Relaxed structures: SnGe2C3Si2

Biaxial strain was applied to SnGe2C3Si2 in the (001) plane. Positive strain is tensile. Indices refer to the conventional cell of the ordered crystal (P1). The atoms and the rest of the lattice relaxed, so that the only stress is the imposed one.

SnGe2C3Si2 (P1), relaxed in HSE06 (VASP):
8
Lattice="-2.4933 2.3057 -4.787 2.4001 -2.5677 -4.786 -2.3726 -2.3083 4.7867" pbc="T T T"
C 1.201 -1.552 -6.03
Ge -1.392 -1.385 -3.537
Ge 0.141 -2.638 -2.317
Si -2.594 0.086 -2.283
C -3.751 -1.111 -1.243
Sn -2.265 -2.297 -0.084
Si -0.13 -0.141 -0.129
C -1.025 -1.111 1.264

SnGe2C3Si2 (P1), relaxed in N12 (VASP):
8
Lattice="-2.4858 2.2906 -4.74 2.3885 -2.5629 -4.7425 -2.3524 -2.2843 4.7371" pbc="T T T"
C 1.194 -1.568 -5.978
Ge -1.391 -1.378 -3.506
Ge 0.145 -2.628 -2.293
Si -2.583 0.088 -2.253
C -3.738 -1.09 -1.237
Sn -2.236 -2.269 -0.102
Si -0.137 -0.148 -0.133
C -1.003 -1.098 1.262

SnGe2C3Si2 (P1), -2.4% biaxial strain in the (001) plane, relaxed in HSE06 (VASP):
8
Lattice="-2.4342 2.2492 -4.8743 2.3418 -2.5072 -4.8739 -2.315 -2.2517 4.8731" pbc="T T T"
C 1.17 -1.514 -6.143
Ge -1.362 -1.355 -3.601
Ge 0.138 -2.576 -2.357
Si -2.534 0.084 -2.325
C -3.665 -1.09 -1.269
Sn -2.209 -2.24 -0.086
Si -0.126 -0.137 -0.132
C -0.995 -1.081 1.288

SnGe2C3Si2 (P1), -2.4% biaxial strain in the (001) plane, relaxed in PBEsol (GPAW):
8
Lattice="-2.4424 2.2537 -4.886 2.3491 -2.5183 -4.8881 -2.3196 -2.2536 4.8844" pbc="T T T"
C 1.169 -1.523 -6.158
Ge -1.366 -1.358 -3.614
Ge 0.142 -2.586 -2.363
Si -2.544 0.088 -2.326
C -3.674 -1.094 -1.273
Sn -2.208 -2.242 -0.09
Si -0.131 -0.143 -0.138
C -0.992 -1.083 1.29

SnGe2C3Si2 (P1), -2.4% biaxial strain in the (001) plane, relaxed in r2SCAN (VASP):
8
Lattice="-2.4395 2.2545 -4.8862 2.3472 -2.5154 -4.8869 -2.3215 -2.2582 4.8852" pbc="T T T"
C 1.172 -1.526 -6.159
Ge -1.366 -1.36 -3.612
Ge 0.134 -2.582 -2.367
Si -2.538 0.08 -2.333
C -3.675 -1.088 -1.272
Sn -2.217 -2.25 -0.085
Si -0.125 -0.136 -0.13
C -0.993 -1.084 1.293

SnGe2C3Si2 (P1), -2.4% biaxial strain in the (001) plane, relaxed in N12 (VASP):
8
Lattice="-2.4277 2.2325 -4.8339 2.3295 -2.5043 -4.8378 -2.2941 -2.2263 4.8294" pbc="T T T"
C 1.159 -1.532 -6.098
Ge -1.362 -1.349 -3.578
Ge 0.142 -2.567 -2.338
Si -2.524 0.084 -2.3
C -3.653 -1.073 -1.266
Sn -2.178 -2.211 -0.103
Si -0.132 -0.143 -0.138
C -0.973 -1.066 1.288

SnGe2C3Si2 (P1), -1.2% biaxial strain in the (001) plane, relaxed in HSE06 (VASP):
8
Lattice="-2.4637 2.2774 -4.8307 2.371 -2.5375 -4.83 -2.3439 -2.28 4.83" pbc="T T T"
C 1.186 -1.533 -6.087
Ge -1.377 -1.37 -3.569
Ge 0.139 -2.607 -2.337
Si -2.564 0.085 -2.304
C -3.708 -1.1 -1.256
Sn -2.237 -2.269 -0.085
Si -0.128 -0.139 -0.13
C -1.01 -1.096 1.276

SnGe2C3Si2 (P1), -1.2% biaxial strain in the (001) plane, relaxed in PBEsol (GPAW):
8
Lattice="-2.4717 2.2832 -4.8392 2.3787 -2.5474 -4.8402 -2.3489 -2.2832 4.8385" pbc="T T T"
C 1.186 -1.54 -6.098
Ge -1.38 -1.373 -3.578
Ge 0.143 -2.616 -2.34
Si -2.575 0.089 -2.303
C -3.718 -1.104 -1.258
Sn -2.237 -2.27 -0.089
Si -0.133 -0.145 -0.136
C -1.008 -1.098 1.278

SnGe2C3Si2 (P1), -1.2% biaxial strain in the (001) plane, relaxed in r2SCAN (VASP):
8
Lattice="-2.4692 2.2829 -4.8433 2.3763 -2.5458 -4.8436 -2.3503 -2.2866 4.8427" pbc="T T T"
C 1.188 -1.545 -6.103
Ge -1.382 -1.375 -3.58
Ge 0.135 -2.613 -2.348
Si -2.568 0.081 -2.312
C -3.718 -1.098 -1.259
Sn -2.246 -2.279 -0.084
Si -0.128 -0.138 -0.128
C -1.008 -1.1 1.281

SnGe2C3Si2 (P1), -1.2% biaxial strain in the (001) plane, relaxed in N12 (VASP):
8
Lattice="-2.4569 2.2613 -4.7876 2.3588 -2.5338 -4.7907 -2.323 -2.2551 4.7837" pbc="T T T"
C 1.176 -1.55 -6.038
Ge -1.376 -1.363 -3.543
Ge 0.143 -2.598 -2.316
Si -2.554 0.085 -2.277
C -3.696 -1.082 -1.252
Sn -2.207 -2.24 -0.103
Si -0.134 -0.145 -0.136
C -0.988 -1.081 1.275

SnGe2C3Si2 (P1), +1.2% biaxial strain in the (001) plane, relaxed in HSE06 (VASP):
8
Lattice="-2.5231 2.3336 -4.7427 2.4291 -2.5983 -4.7415 -2.4013 -2.3363 4.7424" pbc="T T T"
C 1.216 -1.572 -5.973
Ge -1.408 -1.401 -3.505
Ge 0.142 -2.669 -2.297
Si -2.625 0.087 -2.261
C -3.795 -1.122 -1.23
Sn -2.293 -2.326 -0.083
Si -0.132 -0.143 -0.127
C -1.039 -1.125 1.252

SnGe2C3Si2 (P1), +1.2% biaxial strain in the (001) plane, relaxed in PBEsol (GPAW):
8
Lattice="-2.5306 2.3417 -4.7417 2.4376 -2.6062 -4.7407 -2.4071 -2.3417 4.7421" pbc="T T T"
C 1.22 -1.576 -5.973
Ge -1.409 -1.403 -3.504
Ge 0.146 -2.678 -2.293
Si -2.635 0.093 -2.254
C -3.804 -1.122 -1.229
Sn -2.295 -2.328 -0.087
Si -0.138 -0.15 -0.133
C -1.038 -1.13 1.252

SnGe2C3Si2 (P1), +1.2% biaxial strain in the (001) plane, relaxed in r2SCAN (VASP):
8
Lattice="-2.5283 2.3398 -4.7555 2.4349 -2.6061 -4.7552 -2.4083 -2.3437 4.7557" pbc="T T T"
C 1.22 -1.583 -5.991
Ge -1.413 -1.406 -3.515
Ge 0.137 -2.675 -2.307
Si -2.629 0.084 -2.269
C -3.804 -1.116 -1.232
Sn -2.303 -2.337 -0.082
Si -0.132 -0.142 -0.125
C -1.037 -1.13 1.256

SnGe2C3Si2 (P1), +1.2% biaxial strain in the (001) plane, relaxed in N12 (VASP):
8
Lattice="-2.5149 2.319 -4.6914 2.4178 -2.5926 -4.6936 -2.3812 -2.3126 4.6891" pbc="T T T"
C 1.21 -1.587 -5.916
Ge -1.406 -1.393 -3.469
Ge 0.147 -2.659 -2.27
Si -2.614 0.089 -2.228
C -3.781 -1.098 -1.223
Sn -2.265 -2.298 -0.102
Si -0.139 -0.15 -0.132
C -1.018 -1.113 1.249

SnGe2C3Si2 (P1), +2.4% biaxial strain in the (001) plane, relaxed in HSE06 (VASP):
8
Lattice="-2.553 2.3613 -4.6978 2.4578 -2.6291 -4.6966 -2.4297 -2.3639 4.6975" pbc="T T T"
C 1.231 -1.592 -5.916
Ge -1.424 -1.417 -3.473
Ge 0.143 -2.7 -2.277
Si -2.655 0.087 -2.239
C -3.839 -1.132 -1.217
Sn -2.321 -2.354 -0.083
Si -0.134 -0.145 -0.126
C -1.053 -1.14 1.24

SnGe2C3Si2 (P1), +2.4% biaxial strain in the (001) plane, relaxed in PBEsol (GPAW):
8
Lattice="-2.5602 2.3706 -4.6909 2.4669 -2.6361 -4.6891 -2.436 -2.3706 4.6917" pbc="T T T"
C 1.236 -1.595 -5.909
Ge -1.425 -1.418 -3.465
Ge 0.148 -2.709 -2.269
Si -2.666 0.095 -2.228
C -3.847 -1.131 -1.214
Sn -2.323 -2.356 -0.086
Si -0.141 -0.153 -0.131
C -1.053 -1.145 1.24

SnGe2C3Si2 (P1), +2.4% biaxial strain in the (001) plane, relaxed in r2SCAN (VASP):
8
Lattice="-2.5579 2.3681 -4.7099 2.4642 -2.6365 -4.7095 -2.4372 -2.372 4.7106" pbc="T T T"
C 1.236 -1.603 -5.933
Ge -1.429 -1.422 -3.481
Ge 0.139 -2.707 -2.287
Si -2.66 0.086 -2.246
C -3.847 -1.125 -1.218
Sn -2.332 -2.365 -0.082
Si -0.134 -0.145 -0.123
C -1.051 -1.146 1.244

SnGe2C3Si2 (P1), +2.4% biaxial strain in the (001) plane, relaxed in N12 (VASP):
8
Lattice="-2.5442 2.3472 -4.6412 2.447 -2.6226 -4.6434 -2.4099 -2.3408 4.6393" pbc="T T T"
C 1.226 -1.607 -5.853
Ge -1.422 -1.408 -3.432
Ge 0.149 -2.691 -2.247
Si -2.644 0.091 -2.203
C -3.824 -1.106 -1.208
Sn -2.292 -2.325 -0.102
Si -0.141 -0.152 -0.13
C -1.032 -1.129 1.236

SnGe2C3Si2 (P1), +2.4% biaxial strain in the (001) plane, other dimensions held, relaxed in HSE06 (VASP):
8
Lattice="-2.5531 2.3612 -4.7868 2.4578 -2.6292 -4.7856 -2.4297 -2.3639 4.7865" pbc="T T T"
C 1.231 -1.592 -6.026
Ge -1.424 -1.416 -3.539
Ge 0.141 -2.701 -2.322
Si -2.655 0.087 -2.285
C -3.837 -1.13 -1.238
Sn -2.323 -2.356 -0.082
Si -0.133 -0.144 -0.126
C -1.052 -1.141 1.261

SnGe2C3Si2 (P1), +2.4% biaxial strain in the (001) plane, other dimensions held, relaxed in PBEsol (GPAW):
8
Lattice="-2.561 2.3683 -4.791 2.4661 -2.6384 -4.7908 -2.4353 -2.3682 4.791" pbc="T T T"
C 1.235 -1.599 -6.034
Ge -1.427 -1.419 -3.542
Ge 0.146 -2.71 -2.322
Si -2.666 0.093 -2.281
C -3.846 -1.13 -1.24
Sn -2.325 -2.358 -0.087
Si -0.139 -0.151 -0.131
C -1.051 -1.146 1.263

SnGe2C3Si2 (P1), +2.4% biaxial strain in the (001) plane, other dimensions held, relaxed in r2SCAN (VASP):
8
Lattice="-2.5587 2.367 -4.7999 2.4634 -2.6376 -4.7998 -2.4364 -2.3709 4.7997" pbc="T T T"
C 1.234 -1.605 -6.045
Ge -1.43 -1.422 -3.549
Ge 0.136 -2.708 -2.333
Si -2.66 0.084 -2.293
C -3.846 -1.124 -1.241
Sn -2.333 -2.366 -0.082
Si -0.132 -0.143 -0.123
C -1.049 -1.147 1.266

SnGe2C3Si2 (P1), +2.4% biaxial strain in the (001) plane, other dimensions held, relaxed in N12 (VASP):
8
Lattice="-2.5453 2.3458 -4.7398 2.4458 -2.624 -4.7421 -2.4088 -2.3394 4.7367" pbc="T T T"
C 1.224 -1.609 -5.975
Ge -1.425 -1.409 -3.506
Ge 0.146 -2.69 -2.299
Si -2.644 0.09 -2.255
C -3.821 -1.104 -1.232
Sn -2.295 -2.328 -0.1
Si -0.139 -0.151 -0.13
C -1.029 -1.13 1.258
